Computed properties of Ba2ScFeO6 (Fm-3m)

The starting structure is a calculated one from the Alexandria database (agm002230302).

Our DFT code relaxed the cell in HSE06, with our DFT code's soft PAW datasets, plane waves to 420 eV, Gaussian smearing of 0.02 eV. That geometry also served for r2SCAN+SOC (VASP). A copy was also relaxed with r2SCAN (our DFT code).

Computing times, on virtual CPUs of a shared AMD EPYC server
Method | k-points | One run
HSE06 (our DFT code) | 5×5×5 | 52 s on 4 CPUs
r2SCAN (our DFT code) | 5×5×5 | 48 s on 1 CPU
LAK (VASP) | 5×5×5 | not given
r2SCAN-L (VASP) | 5×5×5 | not given
r2SCAN+SOC (VASP) | 5×5×5 | not given
LC-ωPBE (our DFT code) | 3×3×3 | 78 s on 1 CPU
PBEsol+DMFT (w2dynamics) | 10×10×10 | not given
One run is the wall time to compute the 10-atom cell from scratch, at fixed geometry with those k-points, plus any analysis of its bands, orbitals and charges, which differs between methods. Semilocal runs correct the energies, forces and stresses of LC-ωPBE (our DFT code) for a coarse k-mesh, and a single run's time leaves them out. DMFT's k-points and times are for primitive cells, which can have fewer atoms, and one run covers its bands and all the iterations of its loop.

Bulk Ba2ScFeO6 was computed with parallel spins. At its relaxed geometry under PBEsol, the lower of two antiparallel starts ends about 35 meV per magnetic atom lower, so the moment, gap and stability given are not the ground state's. That test may not hold for HSE06, which finds much larger moments.

data_Ba2ScFeO6
_symmetry_space_group_name_H-M 'Fm-3m'
_symmetry_Int_Tables_number 225
_cell_length_a 7.971
_cell_length_b 7.971
_cell_length_c 7.971
_cell_angle_alpha 90
_cell_angle_beta 90
_cell_angle_gamma 90
loop_
_atom_site_label
_atom_site_fract_x
_atom_site_fract_y
_atom_site_fract_z
O1 0 0 0.2347
Sc1 0 0 0.5
Fe1 0 0 0
Ba1 0.25 0.25 0.25

At 0 K, HSE06 finds no imaginary vibration at the zone centre, though the machine-learned potential SevenNet-0 finds it unstable, with imaginary vibration at the zone centre (down to 142i cm⁻¹).

Method | Band gap (eV) | Formation energy (eV/atom) | Spin moment per atom (μB) | Volume per atom (Å³)
HSE06 | 1.79 | −2.482 | 0.30 | 12.66
r2SCAN | 0.72 | −2.742 | 0.30 | 12.76
r2SCAN+SOC | 0.61 | n/a | 0.30 | n/a

LC-ωPBE typically makes a semiconductor's gap 4.5 eV too wide. The hybrid LC-ωPBE in our DFT code disagrees on the band gap, giving 7.10 eV. AM05 in the program VASP disagrees on the band gap, giving 0.11 eV. Dynamical mean-field theory (PBEsol+DMFT in w2dynamics; U = 7.2 eV and J = 0.82 eV on Fe d; a static U of 8 eV on O p) describes the paramagnet at 600 K. Such results depend on U and J, and a gap is typically 0.6 eV off. The paramagnet is an insulator, whose states are 10% Fe d just below the gap and 83% just above. It has a gap of about 1.8 eV and unscreened d moments of up to 2.9 μB.